Relaxed structures: HfZr2O6

Hydrostatic pressure was applied to HfZr2O6. The atoms and the lattice relaxed at each pressure.

HfZr2O6 (I4/mmm), at 3 GPa, relaxed in PBEsol (VASP):
{"group": "I4/mmm", "cell": {"a": 3.558, "c": 15.099}, "sites": [["Hf", "2a", 0, 0, 0], ["O", "4d", 0, 0.5, 0.25], ["O", "8g", 0, 0.5, 0.0824], ["Zr", "4e", 0, 0, 0.3337]]}

HfZr2O6 (I4/mmm), at 6 GPa, relaxed in PBEsol (VASP):
{"group": "I4/mmm", "cell": {"a": 3.546, "c": 15.045}, "sites": [["Hf", "2a", 0, 0, 0], ["O", "4d", 0, 0.5, 0.25], ["O", "8g", 0, 0.5, 0.0824], ["Zr", "4e", 0, 0, 0.3337]]}

HfZr2O6 (I4/mmm), at 12 GPa, relaxed in PBEsol (VASP):
{"group": "I4/mmm", "cell": {"a": 3.522, "c": 14.944}, "sites": [["Hf", "2a", 0, 0, 0], ["O", "4d", 0, 0.5, 0.25], ["O", "8g", 0, 0.5, 0.0825], ["Zr", "4e", 0, 0, 0.3337]]}
